Relaxed structures: CaCrMnP2

In CaCrMnP2, every Cr atom was replaced by V or Fe. Each began in the structure of CaCrMnP2, and the atoms and the lattice relaxed within its symmetry.

CaCrMnP2 (I-4m2), spin-polarized, relaxed in TM (VASP):
{"group": "I-4m2", "cell": {"a": 3.825, "c": 10.147}, "sites": [["Ca", "2a", 0, 0, 0], ["Cr", "2d", 0, 0.5, 0.75], ["Mn", "2c", 0, 0.5, 0.25], ["P", "4e", 0, 0, 0.3756]]}

CaCrMnP2 (I-4m2), spin-polarized, relaxed in HSE06 (our DFT code) (doubtful):
{"group": "I-4m2", "cell": {"a": 3.928, "c": 11.52}, "sites": [["Ca", "2a", 0, 0, 0], ["Cr", "2d", 0, 0.5, 0.75], ["Mn", "2c", 0, 0.5, 0.25], ["P", "4e", 0, 0, 0.3682]]}

CaVMnP2 (I-4m2), spin-polarized, relaxed in PBEsol (our DFT code):
{"group": "I-4m2", "cell": {"a": 3.818, "c": 10.491}, "sites": [["Ca", "2a", 0, 0, 0], ["Mn", "2c", 0, 0.5, 0.25], ["P", "4e", 0, 0, 0.3768], ["V", "2d", 0, 0.5, 0.75]]}

CaFeMnP2 (I-4m2), relaxed in PBEsol (our DFT code):
{"group": "I-4m2", "cell": {"a": 3.825, "c": 9.649}, "sites": [["Ca", "2a", 0, 0, 0], ["Fe", "2d", 0, 0.5, 0.75], ["Mn", "2c", 0, 0.5, 0.25], ["P", "4e", 0, 0, 0.3607]]}

CaFeMnP2 (I-4m2), relaxed in TM (VASP):
{"group": "I-4m2", "cell": {"a": 3.832, "c": 9.649}, "sites": [["Ca", "2a", 0, 0, 0], ["Fe", "2d", 0, 0.5, 0.75], ["Mn", "2c", 0, 0.5, 0.25], ["P", "4e", 0, 0, 0.3621]]}

CaFeMnP2 (I-4m2), relaxed in r2SCAN (VASP):
{"group": "I-4m2", "cell": {"a": 3.84, "c": 9.985}, "sites": [["Ca", "2a", 0, 0, 0], ["Fe", "2d", 0, 0.5, 0.75], ["Mn", "2c", 0, 0.5, 0.25], ["P", "4e", 0, 0, 0.3549]]}

CaFeMnP2 (I-4m2), relaxed in HSE06 (our DFT code):
{"group": "I-4m2", "cell": {"a": 3.861, "c": 9.765}, "sites": [["Ca", "2a", 0, 0, 0], ["Fe", "2d", 0, 0.5, 0.75], ["Mn", "2c", 0, 0.5, 0.25], ["P", "4e", 0, 0, 0.3484]]}
